Relaxed structures: Si2C

Films of Si2C with (001) faces were cut to different thicknesses. Each has the bulk's composition, and bare surfaces. The in-plane lattice was held at the bulk's, and all atoms relaxed.

The (001) surface of Si2C (Fd-3m), 4.0 Å film, relaxed in PBEsol:
12
Lattice="5.6999 0 0 0 5.6999 0 0 0 15.055" pbc="T T F"
C 1.399 0 6.522
C 4.301 0 6.522
Si 0 1.442 6.491
Si 0 4.258 6.491
Si 2.85 1.407 6.574
Si 2.85 4.293 6.574
Si 1.443 0 8.481
Si 4.257 0 8.481
C 2.85 1.451 8.533
C 2.85 4.249 8.533
Si 1.408 2.85 8.564
Si 4.292 2.85 8.564

The (001) surface of Si2C (Fd-3m), 6.1 Å film, relaxed in PBEsol:
18
Lattice="5.6999 0 0 0 5.6999 0 0 0 17.0724" pbc="T T F"
C 1.368 0 6.612
C 4.332 0 6.612
Si 2.85 1.33 6.552
Si 0 1.423 6.564
Si 0 4.277 6.564
Si 2.85 4.37 6.552
C 2.85 1.425 8.536
Si 1.401 2.85 8.479
Si 4.299 2.85 8.479
C 2.85 4.275 8.536
Si 1.401 0 8.593
Si 4.299 0 8.593
Si 0 1.427 10.508
Si 2.85 1.52 10.52
C 1.368 2.85 10.46
C 4.332 2.85 10.46
Si 2.85 4.18 10.52
Si 0 4.273 10.508

The (001) surface of Si2C (Fd-3m), 8.1 Å film, relaxed in PBEsol:
24
Lattice="5.6999 0 0 0 5.6999 0 0 0 19.0898" pbc="T T F"
Si 2.85 1.308 6.536
Si 2.85 4.392 6.536
C 1.373 0 6.566
C 4.327 0 6.566
Si 0 1.436 6.583
Si 0 4.264 6.583
Si 1.441 2.85 8.463
Si 4.259 2.85 8.463
Si 1.376 0 8.58
Si 4.323 0 8.58
C 2.85 1.392 8.6
C 2.85 4.308 8.6
Si 0 1.376 10.509
C 1.392 2.85 10.49
C 4.308 2.85 10.49
Si 0 4.323 10.509
Si 2.85 1.441 10.627
Si 2.85 4.259 10.627
Si 1.436 0 12.507
Si 4.264 0 12.507
C 0 1.373 12.523
C 0 4.327 12.523
Si 1.308 2.85 12.554
Si 4.392 2.85 12.554

The (001) surface of Si2C (Fd-3m), 10.1 Å film, relaxed in PBEsol:
30
Lattice="5.6999 0 0 0 5.6999 0 0 0 21.1073" pbc="T T F"
Si 2.85 1.335 6.536
Si 2.85 4.365 6.536
C 1.377 0 6.587
C 4.323 0 6.587
Si 0 1.423 6.561
Si 0 4.277 6.561
C 2.85 1.427 8.546
Si 1.43 2.85 8.488
Si 4.27 2.85 8.488
C 2.85 4.273 8.546
Si 1.4 0 8.578
Si 4.3 0 8.578
Si 0 1.405 10.495
Si 0 4.295 10.495
Si 2.85 1.405 10.613
C 1.425 2.85 10.554
C 4.275 2.85 10.554
Si 2.85 4.295 10.613
Si 1.45 0 12.529
Si 4.25 0 12.529
C 0 1.427 12.561
Si 1.42 2.85 12.62
Si 4.28 2.85 12.62
C 0 4.273 12.561
C 1.473 0 14.52
C 4.227 0 14.52
Si 2.85 1.423 14.546
Si 2.85 4.277 14.546
Si 0 1.335 14.571
Si 0 4.365 14.571
